Relaxed structures: HfSSe

In a sheet of HfSSe, a fraction x of the Se atoms was replaced by Te. Every composition used one cell of 12 atoms with 4 of these sites, and the atoms and the in-plane lattice relaxed.

A sheet of Hf4S4TeSe3, relaxed in r2SCAN (VASP):
12
Lattice="6.447 3.7265 0 -6.447 3.7265 0 0 0 16.2765" pbc="T T F"
Te -4.294 3.726 6.267
Se 2.149 3.726 6.585
S -1.077 1.871 6.794
S -1.077 5.582 6.794
Hf 3.233 1.88 8.171
Hf -0.001 3.726 8.161
Hf 6.429 3.726 8.17
Hf 3.233 5.573 8.171
S 1.088 1.849 9.529
S 1.088 5.604 9.529
Se -2.168 3.726 9.739
Se 4.29 3.726 9.75

A sheet of Hf4S4TeSe3, relaxed in PBE (GPAW):
12
Lattice="6.458 3.7329 0 -6.458 3.7329 0 0 0 16.2765" pbc="T T F"
Te -4.302 3.733 6.248
Se 2.151 3.733 6.557
S -1.078 1.876 6.771
S -1.078 5.59 6.771
Hf 3.239 1.883 8.171
Hf -0.001 3.733 8.16
Hf 6.443 3.733 8.169
Hf 3.239 5.583 8.171
S 1.089 1.852 9.55
S 1.089 5.614 9.55
Se -2.172 3.733 9.766
Se 4.298 3.733 9.775

A sheet of Hf2S2TeSe, relaxed in r2SCAN (VASP):
12
Lattice="6.486 3.7517 0 -6.486 3.7517 0 0 0 16.312" pbc="T T F"
Te -4.318 3.752 6.264
Se 2.176 3.752 6.595
S -1.091 1.869 6.806
S -1.091 5.634 6.806
Hf 0 0 8.156
Hf -3.243 1.876 8.156
Hf 3.243 1.876 8.156
Hf 0 3.752 8.156
S 1.091 1.869 9.506
S 1.091 5.634 9.506
Se -2.176 3.752 9.717
Te 4.318 3.752 10.048

A sheet of Hf2S2TeSe, relaxed in PBE (GPAW):
12
Lattice="6.4929 3.7539 0 -6.4929 3.7539 0 0 0 16.312" pbc="T T F"
Te -4.323 3.754 6.245
Se 2.176 3.754 6.565
S -1.091 1.872 6.782
S -1.091 5.636 6.782
Hf 0 0 8.156
Hf -3.246 1.877 8.156
Hf 3.246 1.877 8.156
Hf 0 3.754 8.156
S 1.091 1.872 9.53
S 1.091 5.636 9.53
Se -2.176 3.754 9.747
Te 4.323 3.754 10.067

A sheet of Hf4S4Te3Se, relaxed in r2SCAN (VASP):
12
Lattice="6.5278 3.7825 0 -6.5278 3.7825 0 0 0 16.3476" pbc="T T F"
Te -4.344 3.783 6.334
Te 2.179 3.783 6.324
S -1.096 1.909 6.866
S -1.096 5.656 6.866
Hf 3.277 1.912 8.209
Hf -0.002 3.783 8.197
Hf 6.512 3.783 8.202
Hf 3.277 5.653 8.209
S 1.104 1.881 9.525
S 1.104 5.684 9.525
Se 4.334 3.783 9.753
Te -2.192 3.783 10.075

A sheet of Hf4S4Te3Se, relaxed in PBE (GPAW):
12
Lattice="6.5288 3.7582 0 -6.5288 3.7582 0 0 0 16.3476" pbc="T T F"
Te -4.348 3.758 6.304
Te 2.177 3.758 6.284
S -1.099 1.889 6.834
S -1.099 5.627 6.834
Hf 3.278 1.898 8.215
Hf -0.003 3.758 8.191
Hf 6.509 3.758 8.204
Hf 3.278 5.619 8.215
S 1.105 1.872 9.552
S 1.105 5.644 9.552
Se 4.342 3.758 9.796
Te -2.187 3.758 10.105
